ScGaAl2N4 (Pm)

ScGaAl2N4 was modelled from InGaAl2N4 (Pm; itself made from GaAl3N4 by substitution) by replacing In by Sc.

How was it computed?
VASP relaxed the cell in PBEsol, with PBE PAW potentials (N, Al, Sc_sv, Ga_d), a 520 eV cutoff, Gaussian smearing of 0.02 eV. That geometry also served for the hybrid HSEsol (VASP). A copy was also relaxed with the machine-learned potential MACE-MPA-0.

Computing times, on virtual CPUs of a shared server
Method | k-points | One run
PBEsol (VASP) | 5×9×5 | 1.9 min on 1 CPU
HSEsol (VASP) | 3×5×3 | 5.2 min on 4 CPUs
MACE-MPA-0 | n/a | under 1 s on 1 CPU
One run is the wall time to compute the 8-atom cell from scratch, at fixed geometry with those k-points, plus any analysis of its bands, orbitals and charges, which differs between methods.

The HSEsol k-mesh misses a band edge, which was reached by a step of 0.11 eV along the PBEsol bands.

Where are the atoms?
The crystal is monoclinic (Pm). Its primitive cell in JSON:
{"lattice_angstrom": [[-0.0151, 5.1419, 0.0], [0.0, 0.0, 3.2196], [5.6, -0.0019, 0.0]], "species": ["N", "N", "N", "N", "Al", "Al", "Ga", "Sc"], "fractional": [[0.1165, 0.0, 0.6672], [0.0935, 0.5, 0.165], [0.6327, 0.5, 0.8181], [0.6337, 0.0, 0.3497], [0.0008, 0.5, 0.8284], [0.9988, 0.0, 0.3376], [0.5001, 0.0, 0.6673], [0.5075, 0.5, 0.1667]]}

What does the calculation predict?
Method | Band gap (eV) | Formation energy (eV/atom) | Volume per atom (Å³) | Bulk modulus (GPa)
PBEsol | 3.17 | −1.291 | 11.59 | n/a
HSEsol | 4.48 | n/a | n/a | n/a
MACE-MPA-0 | n/a | −1.227 | 11.83 | 158

In PBEsol the gap is indirect; the valence edge is mainly N p.

What is known of its stability?
At 0 K, MACE-MPA-0 finds no imaginary vibration in a supercell of 32 atoms.